Relaxed structures: Ca2CuO3

In Ca2CuO3, a fraction x of the O atoms was replaced by S. Every composition used one cell of 12 atoms with 6 of these sites, and the atoms and the lattice relaxed.

Ca2CuO3 (Immm), relaxed in r2SCAN (VASP):
{"group": "Immm", "cell": {"a": 3.255, "b": 3.793, "c": 12.139}, "sites": [["Ca", "4i", 0, 0, 0.3509], ["Cu", "2a", 0, 0, 0], ["O", "2d", 0, 0.5, 0], ["O", "4i", 0, 0, 0.1599]]}

Ca4Cu2SO5 (C2/m), relaxed in PBEsol (VASP):
{"group": "C2/m", "cell": {"a": 6.312, "b": 11.679, "c": 4.84, "beta": 98.14}, "sites": [["Ca", "8j", 0.185, 0.344, 0.2529], ["Cu", "4i", 0.2187, 0.5, 0.7553], ["O", "2b", 0, 0.5, 0], ["O", "8j", 0.1898, 0.337, 0.747], ["S", "2c", 0, 0, 0.5]]}

Ca4Cu2S3O3 (C2), unstable to distortion according to a learned potential, relaxed in PBEsol (VASP):
{"group": "C2", "cell": {"a": 5.483, "b": 13.388, "c": 5.451, "beta": 98.29}, "sites": [["Ca", "2a", 0, 0.3784, 0], ["Ca", "2a", 0, 0.6808, 0], ["Ca", "2b", 0, 0.1182, 0.5], ["Ca", "2b", 0, 0.8656, 0.5], ["Cu", "2a", 0, 0.9887, 0], ["Cu", "2b", 0, 0.4961, 0.5], ["O", "2a", 0, 0.8469, 0], ["O", "4c", 0.2167, 0.9889, 0.7515], ["S", "2a", 0, 0.1555, 0], ["S", "2b", 0, 0.3338, 0.5], ["S", "2b", 0, 0.6582, 0.5]]}

Ca2CuS3 (C2/m), relaxed in r2SCAN (VASP):
{"group": "C2/m", "cell": {"a": 5.936, "b": 14.509, "c": 3.822, "beta": 130.07}, "sites": [["Ca", "4g", 0, 0.3531, 0], ["Cu", "2a", 0, 0, 0], ["S", "2d", 0, 0.5, 0.5], ["S", "4g", 0, 0.1582, 0]]}

Ca2CuS3 (started in C2/m), relaxed in PBEsol (VASP):
{"group": "Immm", "cell": {"a": 3.775, "b": 4.507, "c": 14.316}, "sites": [["Ca", "4i", 0, 0, 0.3531], ["Cu", "2a", 0, 0, 0], ["S", "2d", 0, 0.5, 0], ["S", "4i", 0, 0, 0.1583]]}
